Crystal record: NaTlSb2Se4 (C2/m)

This crystal was modelled from NaTlSb2Te4 (C2/m; itself made from TlBiTe2 by substitution) by replacing Te by Se.

Method
VASP relaxed the cell in PBEsol, with PBE PAW potentials (Na_pv, Se, Sb, Tl_d), a 450 eV cutoff, Gaussian smearing of 0.02 eV. That geometry also served for the hybrid PBE0@PBE (GPAW) and r2SCAN (VASP). A copy was also relaxed with the machine-learned potential PET-OMAD-S.

Computing times, on virtual CPUs of a shared server
Method | k-points | One run
PBEsol (VASP) | 5×3×5 | not given
r2SCAN (VASP) | 5×3×5 | not given
PBE0@PBE (GPAW) | 3×2×3 | 3.6 min on 2 CPUs
PET-OMAD-S | n/a | under 1 s on 1 CPU
One run is the wall time to compute the 8-atom cell from scratch, at fixed geometry with those k-points, plus any analysis of its bands, orbitals and charges, which differs between methods.

The PBE0@PBE k-mesh misses a band edge, which was reached by a step of 0.38 eV along the PBEsol bands. Spin-orbit coupling is left out of the properties listed below, though the crystal holds Tl.

Structure
The crystal is monoclinic (C2/m). Its primitive cell in POSCAR format:
NaTlSb2Se4
1.0
0 4.1282 0
1.1903 0 -7.1063
-7.237 -2.0641 0.0402
Na Sb Se Tl
1 2 4 1
Direct
0.5 0 0
0.2484 0.2435 0.4968
0.7516 0.7565 0.5032
0.1359 0.892 0.2717
0.8641 0.108 0.7283
0.6379 0.3652 0.2757
0.3621 0.6348 0.7243
0 0.5 0

Na has 6 Se at 3.02 to 3.04 Å; Tl has 6 Se at 3.14 to 3.15 Å; Sb has 6 Se at 2.77 to 3.01 Å.

Properties
Band gap (eV): PBEsol gives 0.18, PBE0@PBE gives 1.10, r2SCAN gives 0.45
Formation energy (eV/atom): PBEsol gives −0.485, PET-OMAD-S gives −0.476
Volume per atom (Å³): PBEsol gives 26.51, PET-OMAD-S gives 26.48
Bulk modulus (GPa): PET-OMAD-S gives 38

Stability
At 0 K, PET-OMAD-S finds no imaginary vibration in a supercell of 16 atoms.